Triclinic Y2InGa9N12 from first principles

Y2InGa9N12 was built from InGa3N4 (Pm; itself made from GaN by substitution) by replacing 66.7% of the In by Y in an ordered pattern.

Method
Our DFT code relaxed the cell in PBE, with our DFT code's soft PAW datasets, plane waves to 420 eV, Gaussian smearing of 0.02 eV. That geometry also served for the hybrid HSE06@PBE (GPAW).

Computing times, on virtual CPUs of a shared Intel Xeon (Granite Rapids) server
Method | k-points | One run
PBE (our DFT code) | 4×4×3 | 4.1 min on 2 CPUs
r2SCAN (our DFT code) | 4×4×3 | 2.6 min on 2 CPUs
HSE06@PBE (GPAW) | 2×2×2 | not given
One run is the wall time to compute the 24-atom cell from scratch, at fixed geometry with those k-points, plus any analysis of its bands, orbitals and charges, which differs between methods.

Properties
Property | PBE | HSE06@PBE
Band gap (eV) | 1.28 | 2.42
Formation energy (eV/atom) | −0.485 | n/a
Volume per atom (Å³) | 13.11 | n/a

In PBE the gap is nearly direct in this ordered cell; the valence edge is mainly N p; the conduction edge is mainly N s and Ga s. r2SCAN in our DFT code disagrees on the formation energy, giving −0.689 eV/atom.

Stability
At 0 K, the machine-learned potential PET-OMat-S finds no imaginary vibration at the zone centre.

Structure
The crystal is triclinic, P1 (No. 1), with a = 6.326 Å, b = 6.727 Å, c = 8.570 Å, α = 112.9°, β = 97.1°, γ = 104.8°. Its sites are N (0.510, 0.303, 0.645), (0.841, 0.302, 0.978), (0.185, 0.317, 0.317), (0.299, 0.169, 0.934), (0.635, 0.168, 0.267), (0.967, 0.169, 0.599), (0.873, 0.863, 0.008), (0.195, 0.859, 0.334), (0.519, 0.863, 0.659), (0.346, 0.666, 0.910), (0.661, 0.663, 0.252), (0.988, 0.665, 0.588); Ga (0.275, 0.320, 0.772), (0.605, 0.323, 0.108), (0.942, 0.332, 0.445), (0.714, 0.164, 0.721), (0.051, 0.168, 0.060), (0.385, 0.164, 0.391), (0.623, 0.845, 0.116), (0.949, 0.840, 0.448), (0.276, 0.842, 0.775); Y (0.704, 0.668, 0.730), (0.066, 0.659, 0.054); In (0.388, 0.666, 0.388).